Relaxed structures: Sn3SSe5

In Sn3SSe5, every Sn atom was replaced by Ge, Zr or Hf. Each began in the structure of Sn3SSe5, and the atoms and the lattice relaxed within its symmetry.

Ge3SSe5 (P3m1), relaxed in r2SCAN+D3(BJ):
{"group": "P3m1", "cell": {"a": 3.564, "c": 18.287}, "sites": [["Ge", "1b", "1/3", "2/3", 0.3326], ["Ge", "1b", "1/3", "2/3", 0.6706], ["Ge", "1b", "1/3", "2/3", 0.9944], ["S", "1a", 0, 0, 0.9205], ["Se", "1a", 0, 0, 0.2508], ["Se", "1a", 0, 0, 0.5886], ["Se", "1c", "2/3", "1/3", 0.0757], ["Se", "1c", "2/3", "1/3", 0.4145], ["Se", "1c", "2/3", "1/3", 0.7523]]}

Zr3SSe5 (P3m1), held on the lattice of Sn3SSe5, relaxed in r2SCAN+D3(BJ):
{"group": "P3m1", "cell": {"a": 3.797, "c": 18.644}, "sites": [["S", "1a", 0, 0, 0.9212], ["Se", "1a", 0, 0, 0.2486], ["Se", "1a", 0, 0, 0.5854], ["Se", "1c", "2/3", "1/3", 0.0793], ["Se", "1c", "2/3", "1/3", 0.4165], ["Se", "1c", "2/3", "1/3", 0.7533], ["Zr", "1b", "1/3", "2/3", 0.3325], ["Zr", "1b", "1/3", "2/3", 0.6694], ["Zr", "1b", "1/3", "2/3", 0.9939]]}

Zr3SSe5 (P3m1), held on the lattice of Sn3SSe5, relaxed in rVV10:
{"group": "P3m1", "cell": {"a": 3.895, "c": 18.286}, "sites": [["S", "1a", 0, 0, 0.9204], ["Se", "1a", 0, 0, 0.2466], ["Se", "1a", 0, 0, 0.584], ["Se", "1c", "2/3", "1/3", 0.0808], ["Se", "1c", "2/3", "1/3", 0.4179], ["Se", "1c", "2/3", "1/3", 0.7553], ["Zr", "1b", "1/3", "2/3", 0.3322], ["Zr", "1b", "1/3", "2/3", 0.6697], ["Zr", "1b", "1/3", "2/3", 0.9932]]}
